Crystal record: ZrTi2Co6P6 (Fmmm)

This crystal was derived from ZrCo2P2 (I4/mmm) by replacing 66.7% of the Zr by Ti in an ordered pattern.

The geometry is from r2SCAN (VASP, 450 eV cutoff) under symmetry constraints. Values from PBEsol (VASP) and the machine-learned potential SevenNet-0 follow a separate relaxation.

Computing times, on virtual CPUs of a shared Intel Xeon server
Method | k-points | One run
r2SCAN (VASP) | 7×7×7 | not given
PBEsol (VASP) | 7×7×7 | not given
SevenNet-0 | n/a | under 1 s on 1 CPU
PBEsol+DMFT (w2dynamics) | 8×8×8 | 12 min on 16 CPUs
One run is the wall time to compute the 15-atom cell from scratch, at fixed geometry with those k-points, plus any analysis of its bands, orbitals and charges, which differs between methods. DMFT's k-points and times are for primitive cells, which can have fewer atoms, and one run covers its bands and all the iterations of its loop.

r2SCAN tends to overstate a metal's moments. The formation energy's elemental references include orthorhombic P. The density of states is a broadened average over interpolated bands, and can be 20% or more from the value at the Fermi level itself. Bulk ZrTi2Co6P6 was computed with parallel spins. At its relaxed geometry under PBEsol, one antiparallel start ends about 20 meV per magnetic atom higher, and no other order was tried. That test may not hold for r2SCAN, which finds much larger moments.

Property | r2SCAN | PBEsol | SevenNet-0
Formation energy (eV/atom) | −0.816 | −0.934 | −0.853
Spin moment per atom (μB) | 0.27 | 0.19 | n/a
Volume per atom (Å³) | 12.18 | 11.99 | 12.49
Density of states within 0.4 eV of E_F (states/eV per atom) | 0.44 | 0.66 | n/a

It has no band gap in r2SCAN, and the states at the Fermi level are mainly Co d and Ti d. Dynamical mean-field theory (PBEsol+DMFT in w2dynamics; U = 7.3 eV and J = 0.88 eV on Co d; U = 3.7 eV and J = 0.57 eV on Ti d; a static U of 2 eV on P p) describes the paramagnet at 600 K. Such results depend on U and J, and some true Mott insulators stay metals. The paramagnet is a Fermi liquid. It has a mass enhancement of 1.4 and no large unscreened d moment.

At 0 K, SevenNet-0 finds it unstable, with imaginary vibration at the zone centre (down to 86i cm⁻¹). Its r2SCAN energy of mixing from ZrCo2P2 and TiCo2P2 in the I4/mmm structure is +4 meV/atom.

data_ZrTi2Co6P6
_symmetry_space_group_name_H-M 'Fmmm'
_symmetry_Int_Tables_number 69
_cell_length_a 5.158
_cell_length_b 9.165
_cell_length_c 15.46
_cell_angle_alpha 90
_cell_angle_beta 90
_cell_angle_gamma 90
loop_
_atom_site_label
_atom_site_fract_x
_atom_site_fract_y
_atom_site_fract_z
P1 0 0.1198 0.1682
P2 0 0.3785 0
Co1 0.25 0.25 0.25
Co2 0.25 0.25 0.0843
Ti1 0 0 0.3328
Zr1 0 0 0